Relaxed structures: BaSrCaFeO6

In BaSrCaFeO6, every O atom was replaced by S or Se. Each began in the structure of BaSrCaFeO6, and the atoms and the lattice relaxed within its symmetry.

BaSrCaFeO6 (P42/mmc), spin-polarized, relaxed in PBEsol:
{"group": "P4_2/mmc", "cell": {"a": 5.716, "c": 8.084}, "sites": [["Ba", "2f", 0.5, 0.5, 0.25], ["Ca", "2c", 0, 0.5, 0], ["Fe", "2d", 0, 0.5, 0.5], ["O", "4i", 0, 0.5, 0.274], ["O", "8q", 0.2223, 0.2703, 0.5], ["Sr", "2e", 0, 0, 0.25]]}
